Relaxed structures: ScZr2PdCu2Al3

In ScZr2PdCu2Al3, every Pd atom was replaced by Zn or Ag. Each began in the structure of ScZr2PdCu2Al3, and the atoms and the lattice relaxed within its symmetry.

ScZr2PdCu2Al3 (Amm2), relaxed in AM05 (VASP):
{"group": "Amm2", "cell": {"a": 4.024, "b": 11.305, "c": 6.577}, "sites": [["Al", "2b", 0.5, 0, 0.3299], ["Al", "4e", 0.5, 0.1257, 0.6989], ["Cu", "4e", 0.5, 0.1657, 0.0757], ["Pd", "2a", 0, 0, 0.5817], ["Sc", "2a", 0, 0, 0.9984], ["Zr", "4d", 0, 0.2114, 0.3647]]}

ScZr2PdCu2Al3 (Amm2), relaxed in SCAN+rVV10 (VASP):
{"group": "Amm2", "cell": {"a": 4.0, "b": 11.348, "c": 6.591}, "sites": [["Al", "2b", 0.5, 0, 0.3287], ["Al", "4e", 0.5, 0.1258, 0.6992], ["Cu", "4e", 0.5, 0.1655, 0.0766], ["Pd", "2a", 0, 0, 0.5805], ["Sc", "2a", 0, 0, 0.9979], ["Zr", "4d", 0, 0.211, 0.3649]]}

ScZr2PdCu2Al3 (Amm2), relaxed in r2SCAN+D3(BJ) (our DFT code):
{"group": "Amm2", "cell": {"a": 4.048, "b": 11.267, "c": 6.562}, "sites": [["Al", "2b", 0.5, 0, 0.3302], ["Al", "4e", 0.5, 0.1252, 0.6992], ["Cu", "4e", 0.5, 0.1658, 0.0758], ["Pd", "2a", 0, 0, 0.5822], ["Sc", "2a", 0, 0, 0.9987], ["Zr", "4d", 0, 0.2112, 0.3638]]}

ScZr2PdCu2Al3 (Amm2), relaxed in HSEsol (our DFT code):
{"group": "Amm2", "cell": {"a": 4.072, "b": 11.191, "c": 6.569}, "sites": [["Al", "2b", 0.5, 0, 0.332], ["Al", "4e", 0.5, 0.1258, 0.6984], ["Cu", "4e", 0.5, 0.1651, 0.0754], ["Pd", "2a", 0, 0, 0.584], ["Sc", "2a", 0, 0, 0.9968], ["Zr", "4d", 0, 0.2099, 0.3642]]}

ScZr2PdCu2Al3 (Amm2), relaxed in HSE06 (our DFT code):
{"group": "Amm2", "cell": {"a": 4.109, "b": 11.266, "c": 6.618}, "sites": [["Al", "2b", 0.5, 0, 0.3329], ["Al", "4e", 0.5, 0.1257, 0.6978], ["Cu", "4e", 0.5, 0.165, 0.0753], ["Pd", "2a", 0, 0, 0.5843], ["Sc", "2a", 0, 0, 0.9968], ["Zr", "4d", 0, 0.2098, 0.3642]]}

ScZr2PdCu2Al3 (Amm2), relaxed in WC (SIESTA):
{"group": "Amm2", "cell": {"a": 4.028, "b": 11.332, "c": 6.579}, "sites": [["Al", "2b", 0.5, 0, 0.3278], ["Al", "4e", 0.5, 0.1262, 0.7002], ["Cu", "4e", 0.5, 0.1658, 0.0759], ["Pd", "2a", 0, 0, 0.5813], ["Sc", "2a", 0, 0, 0.9983], ["Zr", "4d", 0, 0.2116, 0.3645]]}

ScZr2ZnCu2Al3 (Amm2), relaxed in PBEsol (our DFT code):
{"group": "Amm2", "cell": {"a": 3.949, "b": 11.381, "c": 6.637}, "sites": [["Al", "2b", 0.5, 0, 0.3271], ["Al", "4e", 0.5, 0.1288, 0.6988], ["Cu", "4e", 0.5, 0.1648, 0.0741], ["Sc", "2a", 0, 0, 0.9983], ["Zn", "2a", 0, 0, 0.58], ["Zr", "4d", 0, 0.2099, 0.3687]]}

ScZr2ZnCu2Al3 (Amm2), relaxed in r2SCAN+D3(BJ) (our DFT code):
{"group": "Amm2", "cell": {"a": 3.969, "b": 11.349, "c": 6.625}, "sites": [["Al", "2b", 0.5, 0, 0.3283], ["Al", "4e", 0.5, 0.1277, 0.6985], ["Cu", "4e", 0.5, 0.1649, 0.0743], ["Sc", "2a", 0, 0, 0.9995], ["Zn", "2a", 0, 0, 0.5805], ["Zr", "4d", 0, 0.2107, 0.3674]]}

ScZr2ZnCu2Al3 (Amm2), relaxed in HSEsol (our DFT code):
{"group": "Amm2", "cell": {"a": 3.979, "b": 11.347, "c": 6.636}, "sites": [["Al", "2b", 0.5, 0, 0.3284], ["Al", "4e", 0.5, 0.1293, 0.6977], ["Cu", "4e", 0.5, 0.1645, 0.0739], ["Sc", "2a", 0, 0, 0.0011], ["Zn", "2a", 0, 0, 0.5808], ["Zr", "4d", 0, 0.2112, 0.3675]]}

ScZr2AgCu2Al3 (Amm2), relaxed in PBEsol (our DFT code):
{"group": "Amm2", "cell": {"a": 4.041, "b": 11.4, "c": 6.62}, "sites": [["Ag", "2a", 0, 0, 0.583], ["Al", "2b", 0.5, 0, 0.3237], ["Al", "4e", 0.5, 0.1299, 0.7001], ["Cu", "4e", 0.5, 0.1651, 0.0744], ["Sc", "2a", 0, 0, 0.005], ["Zr", "4d", 0, 0.2145, 0.364]]}

ScZr2AgCu2Al3 (Amm2), relaxed in AM05 (VASP):
{"group": "Amm2", "cell": {"a": 4.045, "b": 11.399, "c": 6.622}, "sites": [["Ag", "2a", 0, 0, 0.5833], ["Al", "2b", 0.5, 0, 0.325], ["Al", "4e", 0.5, 0.1297, 0.6993], ["Cu", "4e", 0.5, 0.1649, 0.0743], ["Sc", "2a", 0, 0, 0.0051], ["Zr", "4d", 0, 0.2144, 0.364]]}

ScZr2AgCu2Al3 (Amm2), relaxed in SCAN+rVV10 (VASP):
{"group": "Amm2", "cell": {"a": 4.036, "b": 11.408, "c": 6.637}, "sites": [["Ag", "2a", 0, 0, 0.5828], ["Al", "2b", 0.5, 0, 0.3231], ["Al", "4e", 0.5, 0.1295, 0.7008], ["Cu", "4e", 0.5, 0.1658, 0.0746], ["Sc", "2a", 0, 0, 0.0034], ["Zr", "4d", 0, 0.2138, 0.3642]]}

ScZr2AgCu2Al3 (Amm2), relaxed in r2SCAN+D3(BJ) (our DFT code):
{"group": "Amm2", "cell": {"a": 4.058, "b": 11.379, "c": 6.613}, "sites": [["Ag", "2a", 0, 0, 0.5839], ["Al", "2b", 0.5, 0, 0.3248], ["Al", "4e", 0.5, 0.1292, 0.6998], ["Cu", "4e", 0.5, 0.1653, 0.0745], ["Sc", "2a", 0, 0, 0.0053], ["Zr", "4d", 0, 0.2145, 0.363]]}

ScZr2AgCu2Al3 (Amm2), relaxed in HSEsol (our DFT code):
{"group": "Amm2", "cell": {"a": 4.061, "b": 11.371, "c": 6.622}, "sites": [["Ag", "2a", 0, 0, 0.5842], ["Al", "2b", 0.5, 0, 0.3257], ["Al", "4e", 0.5, 0.1301, 0.6988], ["Cu", "4e", 0.5, 0.1648, 0.0742], ["Sc", "2a", 0, 0, 0.0051], ["Zr", "4d", 0, 0.2146, 0.3638]]}

ScZr2AgCu2Al3 (Amm2), relaxed in HSE06 (our DFT code):
{"group": "Amm2", "cell": {"a": 4.097, "b": 11.461, "c": 6.671}, "sites": [["Ag", "2a", 0, 0, 0.5844], ["Al", "2b", 0.5, 0, 0.3264], ["Al", "4e", 0.5, 0.1301, 0.6983], ["Cu", "4e", 0.5, 0.1648, 0.0742], ["Sc", "2a", 0, 0, 0.0057], ["Zr", "4d", 0, 0.2148, 0.3636]]}

ScZr2AgCu2Al3 (Amm2), relaxed in WC (SIESTA):
{"group": "Amm2", "cell": {"a": 4.053, "b": 11.413, "c": 6.621}, "sites": [["Ag", "2a", 0, 0, 0.5829], ["Al", "2b", 0.5, 0, 0.3234], ["Al", "4e", 0.5, 0.1299, 0.7004], ["Cu", "4e", 0.5, 0.165, 0.0745], ["Sc", "2a", 0, 0, 0.0059], ["Zr", "4d", 0, 0.215, 0.3633]]}
